Relaxed structures from a DFT study of Cd on Ga's site in GaAs (F-43m)

They can include metastable forms and reference structures, such as a clean host or a free molecule. Learned potentials proposed many of the starting structures, and made any amorphous part.

A periodic cell (As27CdGa26, charge -1), relaxed in r2SCAN:
54
Lattice="-8.502 0 8.502 0 8.502 8.502 -8.502 8.502 0" pbc="T T T"
As -7.085 7.085 4.242
As -9.921 9.919 4.245
As -4.251 4.255 4.252
Ga -5.673 5.675 5.673
Ga -8.502 8.502 5.66
Ga -11.333 11.337 5.671
As -7.083 4.241 7.085
As -9.919 7.084 7.085
As -4.241 7.084 7.088
As -12.759 9.92 7.082
As -7.084 9.918 7.086
As -9.918 12.763 7.087
Cd -8.505 0.027 8.501
Ga -8.502 5.66 8.501
Ga -11.344 8.503 8.5
Ga -5.66 8.502 8.504
Ga -14.16 11.344 8.527
Ga -8.501 11.345 8.502
Ga -11.338 14.167 8.528
As -9.918 4.243 9.921
As -12.761 7.085 9.918
As -7.084 7.083 9.921
As -9.917 9.918 9.919
As -4.242 9.919 9.923
As -12.751 12.752 9.918
As -7.084 12.764 9.92
As -15.518 9.99 9.989
As -9.98 15.531 9.982
Ga -11.332 5.675 11.331
Ga -14.166 8.526 11.339
Ga -8.501 8.503 11.344
Ga -16.98 11.343 11.346
Ga -11.34 11.335 11.342
Ga -5.671 11.337 11.331
Ga -14.169 14.163 11.337
Ga -8.527 14.168 11.338
Ga -11.345 16.978 11.346
As -9.916 7.084 12.763
As -12.752 9.912 12.755
As -7.08 9.92 12.76
As -15.588 12.752 12.755
As -9.915 12.751 12.753
As -12.752 15.581 12.755
Ga -11.339 8.525 14.167
Ga -14.165 11.336 14.166
Ga -8.526 11.342 14.161
Ga -16.978 14.168 14.169
Ga -11.336 14.161 14.169
Ga -14.161 16.979 14.16
As -9.988 9.991 15.518
As -15.524 15.531 15.526
As -12.752 12.752 15.59
Ga -11.345 11.344 16.98
Ga -14.168 14.168 16.978

A periodic cell (As64CdGa63, charge -1), relaxed in r2SCAN:
128
Lattice="-11.336 0 11.336 0 11.336 11.336 -11.336 11.336 0" pbc="T T T"
Ga -5.67 5.671 0.002
As -4.25 4.251 4.25
As -7.086 7.088 4.249
As -9.921 9.923 4.24
As -12.75 12.752 4.24
Ga -5.668 0.003 5.668
Ga -11.333 5.671 5.666
Ga -5.668 5.67 5.668
Ga -0.003 5.671 5.67
Ga -8.509 8.51 5.661
Ga -11.337 11.337 5.66
Ga -5.669 11.333 5.668
Ga -14.164 14.165 5.661
As -7.085 4.251 7.085
As -9.915 7.087 7.086
As -4.25 7.088 7.086
As -12.754 9.918 7.082
As -7.087 9.915 7.087
As -15.586 12.758 7.086
As -9.918 12.755 7.082
As -12.758 15.587 7.086
Ga -8.508 5.662 8.508
Ga -11.338 8.501 8.501
Ga -5.661 8.509 8.509
Ga -14.172 11.335 8.5
Ga -8.501 11.338 8.501
Ga -17.011 14.165 8.508
Ga -11.335 14.173 8.5
Ga -14.163 17.013 8.509
As -9.921 4.242 9.921
As -12.754 7.083 9.918
As -7.086 7.087 9.915
As -15.589 9.918 9.918
As -9.919 9.919 9.919
As -4.24 9.923 9.921
As -18.432 12.752 9.922
As -12.754 12.754 9.918
As -7.082 12.755 9.918
As -15.585 15.587 9.914
As -9.918 15.59 9.918
As -12.75 18.434 9.922
Cd -11.336 0.004 11.335
Ga -11.336 5.661 11.336
Ga -5.666 5.671 11.333
Ga -14.171 8.501 11.334
Ga -8.501 8.501 11.338
Ga -17.012 11.337 11.335
Ga -11.336 11.338 11.336
Ga -5.66 11.337 11.337
Ga -14.172 14.173 11.337
Ga -8.5 14.173 11.335
Ga -11.336 17.013 11.336
Ga -19.827 14.182 11.363
Ga -14.18 19.83 11.363
As -4.24 12.752 12.75
As -18.403 15.605 12.749
As -12.75 4.241 12.75
As -15.586 7.087 12.757
As -9.918 7.083 12.754
As -18.432 9.924 12.75
As -12.753 9.919 12.753
As -7.082 9.918 12.754
As -21.188 12.821 12.819
As -15.589 12.755 12.754
As -9.918 12.754 12.754
As -12.754 15.59 12.754
As -7.086 15.587 12.757
As -15.601 18.407 12.751
As -9.922 18.434 12.75
As -12.818 21.19 12.818
Ga -14.164 5.662 14.163
Ga -17.011 8.51 14.163
Ga -11.335 8.501 14.171
Ga -14.171 11.338 14.171
Ga -8.5 11.335 14.172
Ga -19.828 11.365 14.18
Ga -22.644 14.182 14.18
Ga -17.007 14.174 14.172
Ga -11.337 14.172 14.171
Ga -5.662 14.164 14.163
Ga -19.835 17.001 14.173
Ga -14.173 17.007 14.173
Ga -8.509 17.013 14.163
Ga -17.001 19.836 14.174
Ga -11.363 19.83 14.18
Ga -14.18 22.646 14.179
As -12.757 7.087 15.586
As -15.585 9.915 15.585
As -9.917 9.918 15.589
As -18.404 12.751 15.603
As -12.754 12.755 15.589
As -7.086 12.758 15.586
As -21.259 15.605 15.604
As -15.587 15.587 15.587
As -9.914 15.587 15.585
As -18.422 18.421 15.586
As -12.751 18.407 15.601
As -15.602 21.259 15.602
Ga -14.163 8.51 17.011
Ga -11.336 11.337 17.012
Ga -19.836 14.174 17.001
Ga -14.172 14.174 17.007
Ga -8.509 14.165 17.011
Ga -17.004 17.004 17.004
Ga -19.835 19.836 17.007
Ga -14.174 19.836 17.001
As -12.751 9.924 18.432
As -15.604 12.751 18.404
As -9.922 12.752 18.432
As -18.421 15.587 18.421
As -12.749 15.605 18.403
As -21.257 18.407 18.406
As -15.586 18.422 18.422
As -18.406 21.259 18.406
Ga -14.181 11.365 19.828
Ga -17.001 14.174 19.836
Ga -11.364 14.182 19.827
Ga -19.835 17.007 19.835
Ga -14.173 17 19.835
Ga -22.645 19.83 19.828
Ga -17.007 19.836 19.835
Ga -19.828 22.646 19.828
As -12.819 12.821 21.188
As -21.189 21.19 21.189
As -15.605 15.605 21.259
As -18.407 18.408 21.256
Ga -14.18 14.182 22.644
Ga -19.828 19.83 22.645

A periodic cell (As27CdGa26, charge -1), relaxed in HSE06:
54
Lattice="-8.502 0 8.502 0 8.502 8.502 -8.502 8.502 0" pbc="T T T"
As -7.088 7.085 4.242
As -9.922 9.921 4.24
As -4.249 4.254 4.251
Ga -5.672 5.675 5.671
Ga -8.504 8.504 5.66
Ga -11.331 11.335 5.673
As -7.082 4.242 7.084
As -9.918 7.082 7.084
As -4.24 7.083 7.089
As -12.763 9.92 7.083
As -7.082 9.92 7.085
As -9.917 12.767 7.087
Cd -8.505 0.03 8.5
Ga -8.502 5.657 8.503
Ga -11.343 8.503 8.5
Ga -5.659 8.503 8.504
Ga -14.166 11.339 8.529
Ga -8.502 11.344 8.502
Ga -11.334 14.171 8.531
As -9.921 4.241 9.923
As -12.763 7.086 9.916
As -7.082 7.083 9.92
As -9.919 9.92 9.921
As -4.239 9.921 9.924
As -12.752 12.752 9.913
As -7.085 12.767 9.917
As -15.527 9.977 9.979
As -9.963 15.542 9.966
Ga -11.331 5.677 11.331
Ga -14.17 8.525 11.337
Ga -8.5 8.502 11.344
Ga -16.977 11.338 11.339
Ga -11.342 11.338 11.344
Ga -5.674 11.335 11.331
Ga -14.167 14.161 11.34
Ga -8.528 14.171 11.334
Ga -11.337 16.974 11.338
As -9.915 7.085 12.765
As -12.752 9.908 12.754
As -7.081 9.919 12.765
As -15.593 12.752 12.754
As -9.909 12.752 12.755
As -12.752 15.589 12.754
Ga -11.337 8.524 14.17
Ga -14.162 11.338 14.163
Ga -8.527 11.338 14.167
Ga -16.975 14.172 14.172
Ga -11.339 14.16 14.167
Ga -14.168 16.974 14.169
As -9.979 9.979 15.525
As -15.542 15.544 15.542
As -12.752 12.752 15.596
Ga -11.339 11.338 16.978
Ga -14.172 14.173 16.975

A periodic cell (As27CdGa26, net moment 1 μB), relaxed in HSE06:
54
Lattice="-8.502 0 8.502 0 8.502 8.502 -8.502 8.502 0" pbc="T T T"
Ga -2.832 0.011 2.835
Ga -5.661 2.833 2.831
Ga -8.503 5.657 2.847
As -4.246 4.248 4.249
As -7.076 7.082 4.244
As -9.904 9.918 4.245
Ga -5.661 0.013 5.661
Ga -2.83 2.834 5.662
Ga -11.325 5.672 5.672
Ga -5.668 5.669 5.668
Ga -8.492 8.501 5.662
As -7.081 4.238 7.083
As -9.909 7.087 7.088
As -4.243 7.081 7.078
As -12.751 9.919 7.089
As -7.08 9.916 7.083
As -9.916 12.747 7.081
Cd -8.498 0.021 8.496
Ga -14.149 5.657 8.495
Ga -8.497 5.661 8.499
Ga -11.336 8.501 8.503
Ga -5.659 8.501 8.495
Ga -8.498 11.339 8.5
Ga -14.161 11.351 8.522
Ga -11.346 14.16 8.504
As -9.912 4.238 9.915
As -12.751 7.081 9.921
As -7.085 7.087 9.912
As -9.915 9.916 9.917
As -4.241 9.917 9.909
As -12.75 12.749 9.923
As -7.078 12.748 9.918
As -15.518 9.971 9.983
As -9.982 15.491 9.986
Ga -11.328 5.667 11.329
Ga -5.67 5.674 11.327
Ga -14.157 8.524 11.341
Ga -8.502 8.501 11.337
Ga -11.336 11.335 11.338
Ga -16.974 11.352 11.339
As -9.919 7.081 12.753
As -12.748 9.912 12.751
As -7.087 9.919 12.752
As -15.574 12.749 12.75
As -9.919 12.748 12.752
As -12.748 15.575 12.752
Ga -8.493 5.658 14.151
Ga -11.34 8.524 14.159
Ga -14.161 11.335 14.164
Ga -8.522 11.349 14.161
As -9.98 9.973 15.517
As -15.512 15.49 15.514
As -12.745 12.749 15.578
Ga -11.336 11.35 16.977

A periodic cell (As27CdGa26, charge -1), relaxed in DD-RSH-CAM:
54
Lattice="-8.502 0 8.502 0 8.502 8.502 -8.502 8.502 0" pbc="T T T"
As -7.088 7.085 4.242
As -9.922 9.921 4.241
As -4.249 4.254 4.251
Ga -5.672 5.675 5.671
Ga -8.504 8.504 5.66
Ga -11.331 11.336 5.673
As -7.081 4.243 7.084
As -9.918 7.082 7.084
As -4.241 7.083 7.089
As -12.763 9.921 7.082
As -7.082 9.92 7.085
As -9.917 12.767 7.087
Cd -8.505 0.032 8.5
Ga -8.502 5.657 8.503
Ga -11.343 8.503 8.499
Ga -5.659 8.503 8.504
Ga -14.166 11.339 8.527
Ga -8.502 11.344 8.502
Ga -11.333 14.171 8.53
As -9.921 4.241 9.923
As -12.762 7.085 9.916
As -7.082 7.083 9.92
As -9.919 9.92 9.921
As -4.24 9.921 9.925
As -12.752 12.752 9.913
As -7.084 12.766 9.917
As -15.525 9.979 9.982
As -9.963 15.541 9.967
Ga -11.331 5.677 11.332
Ga -14.169 8.522 11.337
Ga -8.5 8.502 11.344
Ga -16.979 11.338 11.34
Ga -11.342 11.338 11.344
Ga -5.673 11.336 11.332
Ga -14.167 14.161 11.339
Ga -8.527 14.171 11.334
Ga -11.337 16.975 11.338
As -9.915 7.085 12.764
As -12.752 9.908 12.754
As -7.08 9.919 12.764
As -15.594 12.752 12.754
As -9.909 12.752 12.754
As -12.752 15.589 12.754
Ga -11.337 8.522 14.17
Ga -14.162 11.338 14.163
Ga -8.524 11.338 14.167
Ga -16.977 14.172 14.173
Ga -11.338 14.16 14.168
Ga -14.168 16.975 14.169
As -9.981 9.981 15.523
As -15.542 15.543 15.542
As -12.752 12.752 15.596
Ga -11.339 11.338 16.98
Ga -14.172 14.172 16.977

A periodic cell (As27CdGa26, net moment 1 μB), relaxed in DD-RSH-CAM:
54
Lattice="-8.502 0 8.502 0 8.502 8.502 -8.502 8.502 0" pbc="T T T"
Ga -2.831 0.012 2.835
Ga -5.661 2.833 2.831
Ga -8.502 5.656 2.847
As -4.246 4.247 4.249
As -7.076 7.082 4.245
As -9.905 9.918 4.245
Ga -5.661 0.013 5.661
Ga -2.829 2.833 5.663
Ga -11.325 5.673 5.671
Ga -5.667 5.669 5.668
Ga -8.492 8.501 5.662
As -7.081 4.239 7.082
As -9.909 7.087 7.088
As -4.243 7.081 7.078
As -12.751 9.92 7.089
As -7.08 9.916 7.083
As -9.916 12.747 7.081
Cd -8.498 0.019 8.496
Ga -14.149 5.657 8.496
Ga -8.497 5.661 8.499
Ga -2.845 5.658 8.504
Ga -11.336 8.501 8.503
Ga -5.659 8.501 8.495
Ga -8.498 11.339 8.5
Ga -14.161 11.35 8.521
As -9.912 4.238 9.916
As -12.75 7.081 9.921
As -7.086 7.087 9.912
As -9.915 9.916 9.917
As -4.242 9.918 9.909
As -12.751 12.749 9.923
As -7.078 12.747 9.918
As -15.516 9.972 9.984
As -9.983 15.491 9.988
Ga -11.328 5.667 11.329
Ga -5.669 5.675 11.328
Ga -14.157 8.522 11.341
Ga -8.502 8.501 11.337
Ga -11.336 11.335 11.338
Ga -16.975 11.352 11.339
As -15.574 12.75 12.75
As -9.919 7.08 12.753
As -12.748 9.912 12.751
As -7.086 9.92 12.752
As -9.919 12.749 12.752
As -12.748 15.577 12.752
Ga -8.494 5.657 14.151
Ga -11.34 8.522 14.159
Ga -14.16 11.335 14.164
Ga -8.521 11.349 14.161
As -9.982 9.974 15.516
As -15.51 15.489 15.512
As -12.745 12.749 15.579
Ga -11.336 11.35 16.979
